Relaxed structures: NbGa

Films of NbGa with (001) faces were cut to different thicknesses. Each has the bulk's composition, and bare surfaces. The in-plane lattice was held at the bulk's, and all atoms relaxed.

NbGa (I41/amd), relaxed in r2SCAN+D3(BJ)-ATM:
{"group": "I4_1/amd", "origin": 2, "cell": {"a": 3.642, "c": 19.749}, "sites": [["Ga", "8e", 0, 0.25, 0.0403], ["Nb", "8e", 0, 0.25, 0.1731]]}

The (001) surface of NbGa (I41/amd), 4.9 Å film, relaxed in r2SCAN:
4
Lattice="3.6538 0 0 0 3.6538 0 0 0 16.017" pbc="T T F"
Ga 1.827 1.827 6.816
Nb 0 0 6.975
Nb 1.827 0 9.042
Ga 0 1.827 9.201

The (001) surface of NbGa (I41/amd), 4.9 Å film, relaxed in PBEsol:
4
Lattice="3.6309 0 0 0 3.6309 0 0 0 16.017" pbc="T T F"
Ga 1.815 1.815 6.805
Nb 0 0 6.99
Nb 1.815 0 9.027
Ga 0 1.815 9.212

The (001) surface of NbGa (I41/amd), 4.9 Å film, relaxed in r2SCAN+D3(BJ)-ATM:
4
Lattice="3.6421 0 0 0 3.6421 0 0 0 16.017" pbc="T T F"
Ga 1.821 1.821 6.814
Nb 0 0 6.975
Nb 1.821 0 9.042
Ga 0 1.821 9.203

The (001) surface of NbGa (I41/amd), 9.8 Å film, relaxed in r2SCAN:
8
Lattice="3.6538 0 0 0 3.6538 0 0 0 20.9385" pbc="T T F"
Ga 1.827 1.827 6.868
Nb 0 0 6.99
Ga 0 1.827 8.963
Nb 1.827 0 9.259
Nb 0 1.827 11.679
Ga 1.827 0 11.976
Nb 0 0 13.948
Ga 1.827 1.827 14.071

The (001) surface of NbGa (I41/amd), 9.8 Å film, relaxed in PBEsol:
8
Lattice="3.6309 0 0 0 3.6309 0 0 0 20.9385" pbc="T T F"
Ga 1.815 1.815 6.873
Nb 0 0 7.022
Ga 0 1.815 8.974
Nb 1.815 0 9.28
Nb 0 1.815 11.658
Ga 1.815 0 11.964
Nb 0 0 13.916
Ga 1.815 1.815 14.065

The (001) surface of NbGa (I41/amd), 9.8 Å film, relaxed in r2SCAN+D3(BJ)-ATM:
8
Lattice="3.6421 0 0 0 3.6421 0 0 0 20.9385" pbc="T T F"
Ga 1.821 1.821 6.875
Nb 0 0 6.996
Ga 0 1.821 8.965
Nb 1.821 0 9.27
Nb 0 1.821 11.669
Ga 1.821 0 11.973
Nb 0 0 13.942
Ga 1.821 1.821 14.063

The (001) surface of NbGa (I41/amd), 14.8 Å film, relaxed in r2SCAN+D3(BJ)-ATM:
12
Lattice="3.6421 0 0 0 3.6421 0 0 0 25.86" pbc="T T F"
Ga 1.821 1.821 6.786
Nb 0 0 6.965
Ga 0 1.821 8.875
Nb 1.821 0 9.431
Nb 0 1.821 11.514
Ga 1.821 0 12.095
Ga 1.821 1.821 13.765
Nb 0 0 14.346
Nb 1.821 1.821 16.429
Ga 0 0 16.985
Nb 0 1.821 18.895
Ga 1.821 0 19.074

The (001) surface of NbGa (I41/amd), 19.7 Å film, relaxed in r2SCAN:
16
Lattice="3.6538 0 0 0 3.6538 0 0 0 30.7815" pbc="T T F"
Ga 1.827 1.827 6.737
Nb 0 0 6.921
Ga 0 1.827 8.831
Nb 1.827 0 9.4
Nb 0 1.827 11.464
Ga 1.827 0 12.08
Ga 1.827 1.827 13.72
Nb 0 0 14.43
Nb 1.827 1.827 16.352
Ga 0 0 17.062
Ga 1.827 0 18.702
Nb 0 1.827 19.317
Nb 1.827 0 21.381
Ga 0 1.827 21.951
Nb 1.827 1.827 23.86
Ga 0 0 24.044

The (001) surface of NbGa (I41/amd), 19.7 Å film, relaxed in PBEsol:
16
Lattice="3.6309 0 0 0 3.6309 0 0 0 30.7815" pbc="T T F"
Ga 1.815 1.815 6.754
Nb 0 0 6.962
Ga 0 1.815 8.857
Nb 1.815 0 9.446
Nb 0 1.815 11.472
Ga 1.815 0 12.101
Ga 1.815 1.815 13.731
Nb 0 0 14.434
Nb 1.815 1.815 16.347
Ga 0 0 17.05
Ga 1.815 0 18.681
Nb 0 1.815 19.31
Nb 1.815 0 21.335
Ga 0 1.815 21.925
Nb 1.815 1.815 23.82
Ga 0 0 24.027

The (001) surface of NbGa (I41/amd), 19.7 Å film, relaxed in r2SCAN+D3(BJ)-ATM:
16
Lattice="3.6421 0 0 0 3.6421 0 0 0 30.7815" pbc="T T F"
Ga 1.821 1.821 6.755
Nb 0 0 6.935
Ga 0 1.821 8.843
Nb 1.821 0 9.424
Nb 0 1.821 11.469
Ga 1.821 0 12.093
Ga 1.821 1.821 13.724
Nb 0 0 14.432
Nb 1.821 1.821 16.349
Ga 0 0 17.058
Ga 1.821 0 18.689
Nb 0 1.821 19.313
Nb 1.821 0 21.358
Ga 0 1.821 21.939
Nb 1.821 1.821 23.847
Ga 0 0 24.026
